Relaxed structures: Hf2ZrFe9

One point defect at a time was put into Hf2ZrFe9: Fe vacancy (site 2 of 3); Hf vacancy. The perfect cell has 36 atoms. Its lattice was held, and the atoms relaxed.

Hf2ZrFe9 (R-3m), spin-polarized, relaxed in PBEsol:
{"group": "R-3m", "cell": {"a": 4.796, "c": 23.42}, "sites": [["Fe", "3b", 0, 0, 0.5], ["Fe", "6c", 0, 0, 0.3334], ["Fe", "18h", 0.004, 0.502, 0.9162], ["Hf", "6c", 0, 0, 0.1412], ["Zr", "3a", 0, 0, 0]]}

A neutral Fe vacancy (site 2 of 3) in Hf2ZrFe9 (R-3m), 36-atom cell, spin-polarized, relaxed in PBEsol:
35
Lattice="0 -2.7691 7.8067 0 8.3073 0 -7.1943 4.1536 0" pbc="T T T"
Zr 0 0.141 0.005
Zr -2.272 4.079 0.006
Zr -4.922 8.233 0.006
Fe -1.205 2.073 1.874
Fe 0 4.162 1.877
Fe -5.989 6.227 1.874
Fe -3.597 2.064 1.966
Fe -4.787 4.163 1.96
Fe -3.597 6.217 1.966
Fe -1.183 6.235 1.958
Fe -2.407 8.317 1.96
Fe -6.011 10.389 1.958
Hf 0 0.023 3.3
Hf -2.38 4.144 3.3
Hf -4.815 8.298 3.3
Fe -4.802 2.774 3.934
Fe 0 2.765 3.879
Fe -2.392 6.928 3.934
Hf -2.395 1.374 4.503
Hf -4.799 5.528 4.503
Hf 0 5.564 4.505
Fe -1.209 3.475 5.835
Fe -5.985 7.628 5.835
Fe -1.165 -0.671 5.927
Fe 0 1.346 5.902
Fe -4.793 1.367 5.857
Fe -6.03 3.483 5.927
Fe -3.577 3.465 5.855
Fe -2.401 5.521 5.857
Fe -3.617 7.619 5.855
Fe -4.667 2.699 7.806
Fe 0 2.9 7.792
Fe -2.395 4.151 7.802
Fe -2.527 6.852 7.806
Fe -4.799 8.305 7.802

A neutral Hf vacancy in Hf2ZrFe9 (R-3m), 36-atom cell, spin-polarized, relaxed in PBEsol:
35
Lattice="0 -2.7691 7.8067 0 8.3073 0 -7.1943 4.1536 0" pbc="T T T"
Fe -2.398 1.403 0.003
Fe -4.794 2.77 -0.001
Fe -0.002 2.77 -0.001
Fe -4.808 5.531 0.003
Fe -2.398 6.921 0.029
Fe -7.183 9.685 0.003
Zr -2.398 4.158 0.055
Fe -3.586 2.092 1.975
Fe -1.21 2.092 1.975
Fe -4.783 4.155 1.972
Fe -0.013 4.155 1.972
Fe -5.97 6.215 1.955
Fe -3.597 6.212 1.979
Fe -1.2 6.212 1.979
Fe -2.398 8.344 1.96
Fe -6.021 10.368 1.955
Hf 0 0.001 3.331
Hf -4.796 8.308 3.331
Fe -4.836 2.747 3.904
Fe -7.154 6.9 3.904
Fe -2.398 6.968 3.901
Hf -2.398 1.57 4.422
Hf -4.637 5.445 4.418
Hf -0.16 5.445 4.418
Fe -1.203 -0.652 5.833
Fe -4.828 1.366 5.834
Fe -6.032 3.441 5.829
Fe -7.162 5.52 5.834
Fe -5.959 7.594 5.829
Fe -3.593 7.655 5.833
Fe -3.59 3.464 5.895
Fe -1.206 3.464 5.895
Fe -2.398 5.526 5.887
Zr -4.792 5.536 7.793
Zr -0.005 5.536 7.793
